Cubic MgNi4Sb from first principles

The starting structure is a calculated one from the Alexandria database (agm005483458).

r2SCAN: meta-GGA DFT (our DFT code), gave the structure
HSE06: hybrid DFT (our DFT code), at the r2SCAN geometry
PBEsol: plane-wave DFT (our DFT code), relaxed for itself
PET-OMat-S: machine-learned potential, relaxed for itself

Computing times, on virtual CPUs of a shared AMD EPYC server
Method | k-points | One run
r2SCAN (our DFT code) | 10×10×10 | 45 s on 1 CPU
r2SCAN (VASP) | 10×10×10 | not given
PBEsol (our DFT code) | 10×10×10 | 34 s on 1 CPU
OFR2 (VASP) | 10×10×10 | not given
r2SCAN+rVV10 (our DFT code) | 10×10×10 | 82 s on 1 CPU
HSE06 (our DFT code) | 10×10×10 | 65 s on 12 CPUs
PET-OMat-S | n/a | under 1 s on 1 CPU
PBEsol+DMFT (w2dynamics) | 16×16×16 | not given
One run is the wall time to compute the 6-atom cell from scratch, at fixed geometry with those k-points, plus any analysis of its bands, orbitals and charges, which differs between methods. DMFT's k-points and times are for primitive cells, which can have fewer atoms, and one run covers its bands and all the iterations of its loop.

The properties listed below are for a state with no moment on Ni. HSE06 tends to make a metal's bands too wide and its moments too large, so a GGA is often nearer to measurement. The density of states is a broadened average over interpolated bands, and can be 20% or more from the value at the Fermi level itself.

Property | r2SCAN | HSE06 | PBEsol | PET-OMat-S
Formation energy (eV/atom) | −0.072 | n/a | −0.138 | −0.122
Volume per atom (Å³) | 13.14 | n/a | 13.07 | 13.59
Bulk modulus (GPa) | n/a | n/a | 151 | 127
Density of states at E_F (states/eV per atom) | 0.84 | 0.49 | 0.91 | n/a
Shear modulus (GPa) | n/a | n/a | 53 | 46
Debye temperature from elasticity (K) | n/a | n/a | 363 | 340
Highest phonon at Γ (cm⁻¹) | n/a | n/a | 357 | 338

It has no band gap in r2SCAN, and the states at the Fermi level are mainly Ni d. It has none in HSE06 either. Dynamical mean-field theory (PBEsol+DMFT in w2dynamics; U = 8.5 eV and J = 0.93 eV on Ni d; a static U of 2 eV on Sb p) describes the paramagnet at 600 K. Such results depend on U and J, and some true Mott insulators stay metals. The paramagnet is a Fermi liquid. It has a mass enhancement of 1.6 and no large unscreened d moment.

At 0 K, PBEsol finds no imaginary vibration at the zone centre, though PET-OMat-S finds it unstable, with imaginary vibration at the zone centre (down to 34i cm⁻¹).

data_MgNi4Sb
_symmetry_space_group_name_H-M 'F-43m'
_symmetry_Int_Tables_number 216
_cell_length_a 6.807
_cell_length_b 6.807
_cell_length_c 6.807
_cell_angle_alpha 90
_cell_angle_beta 90
_cell_angle_gamma 90
loop_
_atom_site_label
_atom_site_fract_x
_atom_site_fract_y
_atom_site_fract_z
Mg1 0 0 0
Ni1 0.1252 0.1252 0.6252
Sb1 0.25 0.25 0.25